Monoclinic Nb5VMo2 from first principles

Nb5VMo2 was built from V3Mo (Immm) by replacing 83.3% of the V by Nb in an ordered pattern.

Method
PBEsol: plane-wave DFT, gave the structure
HSE06: hybrid DFT, relaxed for itself
PET-OMAD-S: machine-learned potential, relaxed for itself
r2SCAN: meta-GGA DFT, relaxed for itself

Computing times, on virtual CPUs of a shared AMD EPYC server
Method | k-points | One run
PBEsol | 9×9×7 | 1.7 min on 1 CPU
r2SCAN | 9×9×7 | 96 s on 1 CPU
HSE06 | 7×7×6 | 92 s on 6 CPUs
PET-OMAD-S | n/a | under 1 s on 1 CPU
One run is the wall time to compute the 8-atom cell from scratch, at fixed geometry with those k-points, plus any analysis of its bands, orbitals and charges, which differs between methods.

HSE06 tends to make a metal's bands too wide and its moments too large, so a GGA is often nearer to measurement. The density of states is a broadened average over interpolated bands, and can be 20% or more from the value at the Fermi level itself.

Structure
The crystal is monoclinic (C2). Its primitive cell in POSCAR format:
Nb5VMo2
1.0
-1.5873 -2.2604 4.5459
1.5873 2.2604 4.5459
-3.192 4.5332 0
Nb V Mo
5 1 2
Direct
0.0002 0.0018 0.9968
0.5018 0.5002 0.5032
0.5068 0.0068 0.25
0.9916 0.4916 0.25
0.4929 0.9929 0.75
0.0111 0.5111 0.75
0.9997 0.996 0.5023
0.496 0.4997 0.9977

Properties
Property | PBEsol | HSE06 | PET-OMAD-S | r2SCAN
Formation energy (eV/atom) | −0.049 | −0.060 | −0.050 | −0.053
Volume per atom (Å³) | 16.38 | 16.62 | 16.40 | 16.81
Bulk modulus (GPa) | 204 | n/a | 174 | 197
Density of states within 0.4 eV of E_F (states/eV per atom) | 1.05 | 0.78 | n/a | 1.01
Shear modulus (GPa) | 48 | n/a | 46 | 39
Debye temperature from elasticity (K) | 305 | n/a | 299 | 279

It has no band gap in PBEsol, and the states at the Fermi level are mainly Nb d and V d. It has none in HSE06 either.

Stability
At 0 K, PBEsol finds no imaginary vibration at the zone centre. Its PBEsol energy of mixing from V3Mo and Nb3Mo in the Immm structure is +24 meV/atom.